Computed properties of Ca3Hf2Se7 (I4/mmm)

This crystal was modelled from Ba3Hf2Se7 (I4/mmm) by replacing Ba by Ca.

The geometry is from HSE06 (VASP, 520 eV cutoff) under symmetry constraints. Single-point runs followed with TASK (VASP). Values from r2SCAN (VASP) and the machine-learned potential PET-OMat-S follow a separate relaxation.

Computing times, on virtual CPUs of a shared Intel Xeon server
Method | k-points | One run
HSE06 (VASP) | 3×3×3 | 11 min on 16 CPUs
r2SCAN (VASP) | 6×6×6 | 2.4 min on 6 CPUs
TASK (VASP) | 6×6×6 | 39 min on 2 CPUs
PET-OMat-S | n/a | under 1 s on 1 CPU
One run is the wall time to compute the 12-atom cell from scratch, at fixed geometry with those k-points, plus any analysis of its bands, orbitals and charges, which differs between methods. Semilocal runs correct the energies, forces and stresses of HSE06 (VASP) for a coarse k-mesh, and a single run's time leaves them out.

A machine-learned potential finds that this structure, once disturbed, distorts and gains at least 194 meV per atom. TASK is a meta-GGA for band gaps, whose exchange depends strongly on the kinetic energy density, with LDA correlation. The HSE06 k-mesh is coarse, which can put its gap about 0.05 eV off.

The crystal is tetragonal (I4/mmm). Its primitive cell in POSCAR format:
Ca3Hf2Se7
1.0
0 -5.1442 0
-5.1442 0 0
2.5721 -2.5721 -12.3811
Se Ca Hf
7 3 2
Direct
0.5 0.5 0
0.2897 0.7103 0.4205
0.7103 0.2897 0.5795
0.5996 0.9004 0.8008
0.4004 0.0996 0.1992
0.0996 0.4004 0.8008
0.9004 0.5996 0.1992
0 0 0
0.1753 0.8247 0.6493
0.8247 0.1753 0.3507
0.3911 0.6089 0.2179
0.6089 0.3911 0.7821

At 0 K, PET-OMat-S finds it unstable, with imaginary vibration at the zone centre (down to 118i cm⁻¹).

Property | HSE06 | r2SCAN | PET-OMat-S | TASK
Band gap (eV) | 0.50 | 0.18 | n/a | 0.68
Formation energy (eV/atom) | −1.566 | −1.628 | −1.387 | n/a
Volume per atom (Å³) | 27.30 | 27.40 | 27.70 | n/a

In HSE06 the gap is indirect; the conduction edge is mainly Hf d.